Magnetic moments of Sr2LaCr2O7 (I4mm)

The starting structure is that of Sr2NdMn2O7 (I4mm), with Mn replaced by Cr, and Nd replaced by La.

Method
VASP relaxed the atoms and the lattice in PBE+U, with PBE PAW potentials (O, Cr_pv, Sr_sv, La), a 520 eV cutoff, Gaussian smearing of 0.05 eV, U = 3.7 eV on Cr d and 6×6×6 k-points along the computed cell's own vectors. r2SCAN was run once at that geometry, with no U, from the same starting spins. Its potential for Cr has the 3p shell in the core. The spins are collinear and spin–orbit coupling is left out, so no moment has an orbital part. An atom's moment is the part within a sphere round it, so the atoms' moments needn't add up to the cell's. In a test, such moments on V to Ni lay typically 0.2 to 0.4 μB from measured ordered moments. In a test, a search of spin orders like the one below ended with antiparallel spins for three in four known antiferromagnets, and with parallel ones for seven in eight ferromagnets.

Computing times, on virtual CPUs of a shared Intel Xeon server
Method | k-points | Work | Runs | Total CPU time
PBE+U (VASP) | 6×6×6 | 1 cell of 12 atoms, relaxed | 9 | 6.1 h
r2SCAN (VASP) | 6×6×6 | 1 cell of 12 atoms, fixed geometry | 1 | 26 min
A total includes any relaxation, mostly from another method's geometry, and further runs for band edges, spin states, other properties or references, whose cells and meshes can differ.

In a metal, r2SCAN tends to overstate moments. The PBE+U formation energy is against the pure elements, each relaxed by the same method but with no U on Cr. It includes the fitted corrections of Wang et al. (2021) that the Materials Project uses: −0.687 eV for each O and −1.999 eV for each Cr. In a test on known compounds, such values lay typically 0.05 eV per atom from measured enthalpies, and over 0.18 in one case of ten. It doesn't show whether the crystal is stable against other compounds.

Structure
The crystal is tetragonal (I4mm). Its 12-atom cell in fractional coordinates:
a, b, c = 3.881, 3.881, 10.62 Å; α, β, γ = 100.53°, 79.47°, 90°
O 0.8027 0.1973 0.3945
O 0.2004 0.7996 0.5991
O 0.8972 0.6028 0.2055
O 0.3972 0.1028 0.2055
O 0.0986 0.4014 0.8028
O 0.5986 0.9014 0.8028
O 0.0011 0.9989 0.9978
Cr 0.9039 0.0961 0.1922
Cr 0.0981 0.9019 0.8038
Sr 0.5019 0.4981 0.9962
Sr 0.6839 0.3161 0.6323
La 0.3163 0.6837 0.3675

Spin moments in μB, in the same order of atoms:
PBE+U: −0.02 −0.02 −0.02 −0.02 −0.07 −0.07 0.03 2.67 2.34 0.00 0.00 0.01
r2SCAN: −0.01 0.00 0.01 0.01 −0.03 −0.03 0.06 2.52 2.29 0.00 0.00 0.01

Results
Net spin moment of the 12-atom cell: PBE+U gives 5.00 μB, r2SCAN gives 5.00 μB
Formation energy: PBE+U gives −2.923 eV/atom
Volume: PBE+U gives 12.88 Å³ per atom

In PBE+U the state given has parallel spins, and no gap or one of under 0.1 eV. Its spins started with sizes of 4 μB on Cr. The crystal was first relaxed from a start with parallel spins, and two other patterns of signs were then tried at that geometry. The first state is the one given. The nearest other had antiparallel spins that cancel, and lay within 1 meV per atom of Cr of it, above or below. So small a difference leaves the true order open. The relaxation kept the symmetry of the atoms and their starting spins. Any distortions of under 0.02 Å were then averaged out.